Relaxed structures: Al4HfZrC5

One point defect at a time was put into Al4HfZrC5: Al vacancy (site 2 of 4); C interstitial. The perfect cell has 33 atoms. Its lattice was held, and the atoms relaxed.

A neutral Al vacancy (site 2 of 4) in Al4HfZrC5 (R3m), 33-atom cell, relaxed in PBEsol (VASP):
32
Lattice="0 5.752 0 -4.9814 2.876 0 -1.6605 0.9587 13.5841" pbc="T T T"
Al -1.661 0.959 0.875
Al -3.321 3.835 0.875
Al -4.982 6.711 0.97
C -3.31 1.924 1.258
C -4.982 4.781 1.258
C -1.672 4.8 1.259
Al -3.316 1.92 3.215
Al -4.981 4.788 3.215
Al -1.665 4.796 3.22
C -3.318 3.836 4.106
C -4.983 6.712 4.098
C -1.66 6.708 4.106
Zr -4.966 2.883 5.517
Zr -1.659 2.859 5.517
Zr -3.338 5.762 5.517
C -3.32 1.917 6.809
C -4.981 4.793 6.809
C -1.66 4.793 6.829
Hf -3.269 3.865 8.218
Hf -5.034 6.741 8.219
Hf -1.66 6.65 8.218
C -1.66 2.77 9.403
C -4.889 2.929 9.403
C -3.412 5.805 9.402
Al -3.321 1.917 10.343
Al -4.981 4.793 10.343
C -3.321 1.918 12.303
C -4.982 4.794 12.303
C -1.661 4.794 12.454
Al -1.661 2.899 12.562
Al -3.302 5.741 12.563
Al -5.001 8.617 12.562

A neutral C interstitial in Al4HfZrC5 (R3m), 33-atom cell, relaxed in PBEsol (VASP):
34
Lattice="0 5.752 0 -4.9814 2.876 0 -1.6605 0.9587 13.5841" pbc="T T T"
Al -3.347 3.738 0.789
Al -4.955 6.615 0.788
Al -1.66 6.599 0.908
C -1.66 4.647 1.104
C -4.984 4.708 1.229
C -3.318 7.584 1.229
Al -1.66 4.22 2.967
Al -4.748 4.86 3.12
Al -3.554 7.736 3.12
C -1.661 5.979 3.625
C -3.354 3.761 4.089
C -4.949 6.638 4.089
C -1.66 1.343 4.225
Zr -4.952 2.86 5.547
Zr -3.351 5.735 5.548
Zr -1.661 2.99 5.605
C -3.328 1.932 6.856
C -4.975 4.807 6.857
C -1.66 4.847 6.868
Hf -1.661 0.972 8.137
Hf -3.33 3.833 8.162
Hf -4.972 6.711 8.161
C -1.663 2.877 9.511
C -3.322 5.747 9.512
C -4.978 8.624 9.509
Al -4.988 4.777 10.376
Al -1.657 4.783 10.372
Al -3.318 7.646 10.387
C -4.996 4.716 12.296
C -1.646 4.717 12.294
C -3.321 7.587 12.318
Al -1.676 2.798 12.57
Al -3.321 5.666 12.588
Al -4.966 8.549 12.571
